Relaxed structures: Fe2Pt5Pd5

In Fe2Pt5Pd5, one Pd atom in 15 (next to 2 Fe, 4 Pd and 6 Pt) was replaced by Cu or Zn. All runs used one cell of 36 atoms, in which the atoms and the lattice relaxed.

Fe2Pt5Pd5 (C2/m), spin-polarized, relaxed in PBEsol:
{"group": "C2/m", "cell": {"a": 11.546, "b": 3.839, "c": 8.655, "beta": 116.22}, "sites": [["Fe", "4i", 0.0847, 0, 0.7541], ["Pd", "2a", 0, 0, 0], ["Pd", "4i", 0.1637, 0, 0.4993], ["Pd", "4i", 0.2448, 0.5, 0.7472], ["Pt", "2d", 0, 0.5, 0.5], ["Pt", "4i", 0.0783, 0.5, 0.2508], ["Pt", "4i", 0.1678, 0.5, 0.0002]]}

Cu substituting for Pd (next to 2 Fe, 4 Pd and 6 Pt) in Fe2Pt5Pd5 (C2/m), 1 in 15, spin-polarized, relaxed in PBEsol:
36
Lattice="5.7676 -5.7547 -0.0005 -5.7676 -5.7547 0.0005 3.8241 0 -7.7358" pbc="T T T"
Pt -0.009 -7.651 -7.705
Pd 3.826 -7.672 -7.734
Pd -1.939 -5.755 -7.731
Pt 1.869 -5.755 -7.686
Pt -0.009 -3.858 -7.705
Pd 3.826 -3.838 -7.734
Pt 3.778 -9.604 -5.796
Fe 1.911 -7.674 -5.829
Pd 5.802 -7.669 -5.781
Cu -0.019 -5.755 -5.79
Pt 3.783 -5.755 -5.797
Fe 7.676 -5.755 -5.832
Fe 1.911 -3.836 -5.829
Pd 5.802 -3.84 -5.781
Pt 3.778 -1.905 -5.796
Pt 1.915 -9.589 -3.864
Pd 0.021 -7.657 -3.894
Pd 3.801 -7.674 -3.871
Pd -1.949 -5.755 -3.882
Pt 1.889 -5.755 -3.928
Pd 5.793 -5.755 -3.856
Pd 0.021 -3.853 -3.894
Pd 3.801 -3.835 -3.871
Pt 1.915 -1.92 -3.864
Pt 0.07 -5.755 -1.952
Pd 3.784 -5.755 -1.964
Pt 0.056 -9.588 -1.936
Pd -1.971 -7.657 -1.946
Fe 1.916 -7.681 -1.905
Fe -3.848 -5.755 -1.894
Pd -1.971 -3.852 -1.946
Fe 1.916 -3.829 -1.905
Pt 0.056 -1.922 -1.936
Pt 3.832 -7.676 -0.006
Pt 1.937 -5.755 -0.004
Pt 3.832 -3.833 -0.006

Cu substituting for Pd (next to 2 Fe, 4 Pd and 6 Pt) in Fe2Pt5Pd5 (C2/m), 1 in 15, spin-polarized, relaxed in r2SCAN:
36
Lattice="5.8158 -5.802 -0.0052 -5.8158 -5.802 0.0052 3.8624 0 -7.81" pbc="T T T"
Pt -0.001 -7.71 -7.762
Pt 1.893 -5.802 -7.751
Pt 5.818 -5.802 -7.809
Pt -0.001 -3.894 -7.762
Pd 3.861 0 -7.808
Pt 3.813 -9.686 -5.852
Fe 1.937 -7.739 -5.888
Pt 3.822 -5.802 -5.852
Fe 7.748 -5.802 -5.894
Fe 1.937 -3.865 -5.888
Pt 3.813 -1.918 -5.852
Pd 5.855 -7.731 -5.835
Cu -0.031 -5.802 -5.846
Pd 5.855 -3.873 -5.835
Pt 1.903 -5.802 -3.984
Pt 1.934 -9.67 -3.899
Pd 0.023 -7.72 -3.937
Pd 3.833 -7.739 -3.906
Pd -1.96 -5.802 -3.91
Pd 5.843 -5.802 -3.898
Pd 0.023 -3.884 -3.937
Pd 3.833 -3.865 -3.906
Pt 1.934 -1.934 -3.899
Pt 0.061 -9.667 -1.954
Pd -1.984 -7.716 -1.962
Pt 0.083 -5.802 -1.977
Pd 3.811 -5.802 -1.992
Pd -1.984 -3.888 -1.962
Pt 0.061 -1.937 -1.954
Fe 1.933 -7.749 -1.92
Fe -3.879 -5.802 -1.902
Fe 1.933 -3.855 -1.92
Pd 0.005 -7.735 0
Pt 3.861 -7.742 -0.017
Pd 0.005 -3.869 0
Pt 3.861 -3.862 -0.017

Zn substituting for Pd (next to 2 Fe, 4 Pd and 6 Pt) in Fe2Pt5Pd5 (C2/m), 1 in 15, spin-polarized, relaxed in PBEsol:
36
Lattice="5.7776 -5.7632 -0.0024 -5.7776 -5.7632 0.0024 3.8333 0 -7.7356" pbc="T T T"
Pt -0.004 -7.664 -7.702
Pd -1.943 -5.763 -7.73
Pt 1.876 -5.763 -7.676
Pt -0.004 -3.862 -7.702
Pt 3.776 -9.609 -5.796
Fe 1.941 -7.705 -5.83
Pd 5.815 -7.678 -5.782
Zn -0.059 -5.763 -5.778
Pt 3.798 -5.763 -5.799
Fe 7.687 -5.763 -5.833
Fe 1.941 -3.821 -5.83
Pd 5.815 -3.849 -5.782
Pt 3.776 -1.917 -5.796
Pt 1.918 -9.599 -3.858
Pd 0.021 -7.671 -3.897
Pd 3.81 -7.684 -3.867
Pd -1.961 -5.763 -3.872
Pt 1.897 -5.763 -3.943
Pd 5.808 -5.763 -3.854
Pd 0.021 -3.855 -3.897
Pd 3.81 -3.843 -3.867
Pt 1.918 -1.927 -3.858
Pt 0.076 -5.763 -1.959
Pd 3.793 -5.763 -1.966
Pt 0.056 -9.603 -1.933
Pd -1.972 -7.668 -1.942
Fe 1.919 -7.688 -1.913
Fe -3.856 -5.763 -1.885
Pd -1.972 -3.859 -1.942
Fe 1.919 -3.838 -1.913
Pt 0.056 -1.924 -1.933
Pd 0.005 -7.681 -0.003
Pt 3.838 -7.687 -0.011
Pt 1.942 -5.763 -0.009
Pd 0.005 -3.846 -0.003
Pt 3.838 -3.84 -0.011

Zn substituting for Pd (next to 2 Fe, 4 Pd and 6 Pt) in Fe2Pt5Pd5 (C2/m), 1 in 15, spin-polarized, relaxed in r2SCAN:
36
Lattice="5.8315 -5.8132 -0.007 -5.8315 -5.8132 0.007 3.8753 0 -7.7979" pbc="T T T"
Pd 9.699 -5.813 -7.804
Pt 0.004 -7.724 -7.744
Pt 1.904 -5.813 -7.727
Pt 0.004 -3.903 -7.744
Fe 1.969 -7.775 -5.882
Fe 7.765 -5.813 -5.885
Fe 1.969 -3.851 -5.882
Pt 3.814 -9.697 -5.843
Pd 5.875 -7.744 -5.828
Zn -0.08 -5.813 -5.827
Pt 3.845 -5.813 -5.846
Pd 5.875 -3.883 -5.828
Pt 3.814 -1.929 -5.843
Pt 1.91 -5.813 -4.004
Pt 1.94 -9.685 -3.886
Pd 3.845 -7.753 -3.897
Pd 0.023 -7.738 -3.931
Pd -1.971 -5.813 -3.893
Pd 5.862 -5.813 -3.889
Pd 0.023 -3.888 -3.931
Pd 3.845 -3.874 -3.897
Pt 1.94 -1.941 -3.886
Pd -1.987 -7.728 -1.954
Pt 0.095 -5.813 -1.983
Pd 3.821 -5.813 -1.992
Pd -1.987 -3.899 -1.954
Pt 0.062 -9.689 -1.947
Fe 1.94 -7.762 -1.924
Fe -3.892 -5.813 -1.889
Fe 1.94 -3.865 -1.924
Pt 0.062 -1.938 -1.947
Pt 3.871 -7.757 -0.025
Pd 0.009 -7.748 -0.005
Pt 1.963 -5.813 -0.003
Pd 0.009 -3.878 -0.005
Pt 3.871 -3.869 -0.025
